Relaxed structures: V2MoB4

In V2MoB4, one B atom in 20 (9-fold site) was replaced by C or Ga. All runs used one cell of 35 atoms, in which the atoms and the lattice relaxed.

V2MoB4 (Immm), relaxed in HSE06:
{"group": "Immm", "cell": {"a": 2.998, "b": 3.065, "c": 13.253}, "sites": [["B", "4i", 0, 0, 0.3584], ["B", "4j", 0, 0.5, 0.0688], ["Mo", "2b", 0, 0.5, 0.5], ["V", "4i", 0, 0, 0.1876]]}

C substituting for B (9-fold site) in V2MoB4 (Immm), 1 in 20, relaxed in r2SCAN:
35
Lattice="5.9912 -3.0908 0 2.9961 6.1825 0 4.4936 1.5459 6.6502" pbc="T T T"
Mo 4.492 0.021 0.014
Mo 7.482 0.001 -0.001
Mo 4.501 3.091 -0.001
Mo 7.491 3.071 0.014
B 5.985 -1.546 0.906
B 5.991 1.546 0.922
B 2.992 1.555 0.916
B 2.999 4.627 0.916
B 5.998 4.638 0.906
B 7.487 -1.544 1.878
B 4.492 1.547 1.879
B 7.491 1.545 1.879
B 4.496 4.636 1.878
B 7.49 4.637 1.879
V 2.992 -0.003 2.491
V 5.988 0 2.495
V 2.996 3.091 2.509
V 5.995 3.092 2.495
V 8.991 3.095 2.491
V 7.509 1.539 4.162
V 10.459 1.538 4.162
V 4.474 1.553 4.162
V 7.49 4.637 4.158
V 10.511 4.646 4.162
C 8.987 0.001 4.731
B 6.006 0.003 4.775
B 5.977 3.089 4.775
B 8.986 3.104 4.777
B 5.993 6.17 4.777
B 7.53 0.001 5.719
B 10.444 0 5.719
B 7.481 3.096 5.737
B 10.485 3.092 5.737
B 7.498 6.178 5.737
Mo 5.992 1.546 6.648

C substituting for B (9-fold site) in V2MoB4 (Immm), 1 in 20, relaxed in PBEsol (doubtful: it relaxed to a cell whose proportions differ from the given one's by over 8%):
35
Lattice="5.9725 -3.0716 0 2.9868 6.1443 0 4.4796 1.5363 6.6303" pbc="T T T"
Mo 4.479 0.016 0.011
Mo 7.467 3.057 0.011
B 5.967 -1.536 0.904
B 2.984 1.545 0.913
B 5.973 1.536 0.918
B 2.99 4.599 0.913
B 5.978 4.609 0.904
B 7.464 -1.534 1.874
B 4.478 1.537 1.874
B 7.468 1.536 1.874
B 4.482 4.607 1.874
B 7.466 4.609 1.876
V 2.983 -0.003 2.485
V 5.97 0 2.489
V 2.987 3.072 2.504
V 5.976 3.073 2.489
V 8.963 3.076 2.485
V 4.456 1.545 4.148
V 7.489 1.528 4.148
V 10.424 1.526 4.149
V 7.466 4.609 4.144
V 10.481 4.62 4.149
C 8.959 0.001 4.711
B 5.986 0.003 4.76
B 5.959 3.07 4.76
B 8.959 3.086 4.762
B 5.974 6.131 4.762
B 7.507 0.002 5.702
B 10.411 0 5.702
B 7.459 3.077 5.721
B 10.452 3.073 5.721
B 7.474 6.14 5.721
Mo 5.973 1.536 6.629
Mo 11.938 1.536 6.63
Mo 8.967 4.61 6.63

C substituting for B (9-fold site) in V2MoB4 (Immm), 1 in 20, relaxed in HSE06:
35
Lattice="5.9702 -3.0664 0 2.9854 6.1333 0 4.4778 1.5335 6.6169" pbc="T T T"
Mo 4.477 0.015 0.011
Mo 7.464 3.052 0.011
B 5.965 -1.534 0.904
B 2.983 1.542 0.912
B 5.97 1.534 0.916
B 2.987 4.592 0.912
B 5.975 4.601 0.904
B 7.461 -1.532 1.878
B 4.476 1.534 1.878
B 7.465 1.533 1.878
B 4.48 4.599 1.878
B 7.463 4.6 1.879
V 2.981 -0.003 2.481
V 5.966 0 2.486
V 2.985 3.067 2.502
V 5.975 3.067 2.486
V 8.96 3.07 2.481
V 4.456 1.543 4.138
V 7.485 1.524 4.138
V 10.419 1.523 4.139
V 7.463 4.6 4.134
V 10.477 4.611 4.139
B 5.983 0.003 4.742
C 8.955 0 4.7
B 5.958 3.064 4.742
B 8.955 3.08 4.744
B 5.971 6.121 4.744
B 7.5 0.001 5.689
B 10.411 0 5.689
B 7.456 3.071 5.707
B 10.448 3.067 5.706
B 7.47 6.129 5.707
Mo 5.97 1.534 6.615
Mo 11.933 1.533 6.616
Mo 8.963 4.601 6.616

Ga substituting for B (9-fold site) in V2MoB4 (Immm), 1 in 20, relaxed in r2SCAN:
35
Lattice="6.1045 -3.1131 0 3.0512 6.2241 0 4.5779 1.5555 6.7234" pbc="T T T"
Mo 1.526 0 0.017
Mo 4.579 0.032 0.048
Mo 7.629 3.079 0.048
B 6.105 -1.553 0.939
B 3.043 1.54 0.914
B 6.104 1.555 0.925
B 3.06 4.684 0.914
B 6.103 4.663 0.939
B 7.63 -1.565 1.889
B 4.582 1.555 1.888
B 7.625 1.555 1.888
B 4.578 4.675 1.889
B 7.629 4.667 1.895
V 3.052 3.112 2.376
V 3.058 -0.003 2.527
V 6.107 -0.005 2.517
V 6.101 3.115 2.517
V 9.15 3.114 2.527
V 4.682 1.475 4.185
V 7.526 1.635 4.185
V 10.796 1.633 4.174
V 10.568 4.588 4.174
V 7.629 4.667 4.218
Ga 9.156 -0.001 4.712
B 6.097 -0.029 4.841
B 6.111 3.139 4.841
B 9.141 3.078 4.842
B 6.118 6.256 4.842
B 7.631 3.109 5.805
B 10.682 3.111 5.806
B 7.628 6.226 5.805
B 7.512 -0.005 5.884
B 10.8 0.003 5.884
Mo 6.111 4.682 6.721
Mo 9.148 4.653 6.721

Ga substituting for B (9-fold site) in V2MoB4 (Immm), 1 in 20, relaxed in PBEsol (doubtful: it relaxed to a cell whose proportions differ from the given one's by over 8%):
35
Lattice="6.086 -3.0934 0 3.0421 6.1849 0 4.5641 1.5458 6.7043" pbc="T T T"
Mo 1.521 0 0.016
Mo 4.565 0.029 0.049
Mo 7.606 3.063 0.049
B 6.086 -1.543 0.937
B 3.034 1.529 0.911
B 6.085 1.546 0.921
B 6.085 4.634 0.937
B 3.051 4.655 0.911
B 7.606 -1.556 1.885
B 4.569 1.545 1.884
B 7.602 1.547 1.884
B 4.565 4.647 1.885
B 7.607 4.638 1.893
V 3.042 3.092 2.371
V 3.049 -0.001 2.521
V 6.088 -0.005 2.511
V 6.083 3.097 2.511
V 9.122 3.093 2.521
V 4.671 1.468 4.171
V 7.5 1.623 4.171
V 10.764 1.625 4.162
V 7.607 4.638 4.204
V 10.535 4.558 4.162
Ga 9.128 -0.001 4.696
B 6.079 -0.029 4.824
B 6.092 3.121 4.824
B 9.113 3.056 4.826
B 6.1 6.221 4.826
B 7.608 3.088 5.789
B 10.65 3.091 5.79
B 7.605 6.188 5.789
B 7.49 -0.006 5.867
B 10.767 0.004 5.867
Mo 9.119 4.624 6.703
Mo 6.094 4.653 6.703

Ga substituting for B (9-fold site) in V2MoB4 (Immm), 1 in 20, relaxed in HSE06:
35
Lattice="6.0842 -3.0891 0 3.0411 6.1764 0 4.5627 1.5436 6.6936" pbc="T T T"
Mo 1.521 0 0.017
Mo 4.563 0.027 0.049
Mo 7.604 3.06 0.049
B 6.084 -1.54 0.938
B 3.033 1.53 0.91
B 6.084 1.543 0.921
B 3.051 4.646 0.91
B 6.083 4.627 0.938
B 7.606 -1.553 1.889
B 4.567 1.544 1.889
B 7.601 1.542 1.889
B 4.561 4.639 1.889
B 7.604 4.632 1.897
V 3.042 3.088 2.364
V 3.048 -0.006 2.523
V 6.089 -0.002 2.508
V 6.078 3.089 2.508
V 9.119 3.093 2.523
V 10.527 4.553 4.148
V 4.681 4.71 4.148
V 4.667 1.461 4.162
V 7.5 1.625 4.162
V 7.604 4.632 4.198
Ga 9.126 -0.001 4.684
B 6.077 -0.031 4.811
B 6.09 3.118 4.811
B 9.109 3.057 4.813
B 6.1 6.206 4.813
B 7.604 3.085 5.777
B 10.646 3.087 5.776
B 7.604 6.179 5.777
B 7.486 -0.003 5.86
B 10.766 0.001 5.86
Mo 6.088 4.645 6.689
Mo 9.12 4.618 6.689
